Ga3Al2AsNP3 (C2221)

This crystal was derived from Ga3Al2N2P3 (I-4m2; itself made from GaP by substitution) by replacing 50% of the N by As in an ordered pattern.

Method
We optimised the atoms and lattice with plane-wave r2SCAN in VASP, keeping the symmetry. We then ran the hybrid HSE06 (VASP) on the result. For comparison we relaxed it with PBEsol (VASP).

Computing times, on virtual CPUs of a shared Intel Xeon server
Method | k-points | One run
r2SCAN (VASP) | 4×4×4 | 2.9 min on 12 CPUs
PBEsol (VASP) | 4×4×4 | 3.7 min on 4 CPUs
SCAN (VASP) | 4×4×4 | 6.8 min on 6 CPUs
MS-B86bl (VASP) | 4×4×4 | 6 min on 6 CPUs
revPBE0 (VASP) | 2×2×2 | 4.5 min on 16 CPUs
HSE06 (VASP) | 2×2×2 | 4.5 min on 16 CPUs
One run is the wall time to compute the 20-atom cell from scratch, at fixed geometry with those k-points, plus any analysis of its bands, orbitals and charges, which differs between methods.

The formation energy's elemental references include orthorhombic P.

Structure
{"space_group": "C2221 (No. 20)", "abc_angstrom": [5.313, 26.099, 5.314], "angles": [90, 90, 90], "sites": [["N", "4b", 0, 0.3474, 0.25], ["As", "4b", 0, 0.1555, 0.25], ["Al", "8c", 0.2067, 0.303, 0.0455], ["P", "4b", 0, 0.0552, 0.75], ["P", "4b", 0, 0.5515, 0.25], ["P", "4b", 0, 0.7496, 0.25], ["Ga", "8c", 0.2193, 0.3934, 0.4755], ["Ga", "4a", 0.7664, 0, 0]]}

Stability
At 0 K, the machine-learned potential PET-OMAD-S finds no imaginary vibration in a supercell of 80 atoms. Its r2SCAN energy of mixing from Ga3Al2N2P3 and Ga3Al2As2P3 in the I-4m2 structure is −21 meV/atom.

Properties
Property | Method and value
Band gap (eV) | r2SCAN gives 1.51, HSE06 gives 1.91, PBEsol gives 1.07
Formation energy (eV/atom) | r2SCAN gives −0.592, PBEsol gives −0.470
Volume per atom (Å³) | r2SCAN gives 18.42, PBEsol gives 18.32
Harmonic-mean electron mass (m_e) | r2SCAN gives 0.227, PBEsol gives 0.194

In r2SCAN the valence edge is mainly P p and As p. revPBE0 typically makes a semiconductor's gap 0.6 eV too wide. The hybrid revPBE0 in the program VASP disagrees on the band gap, giving 2.56 eV.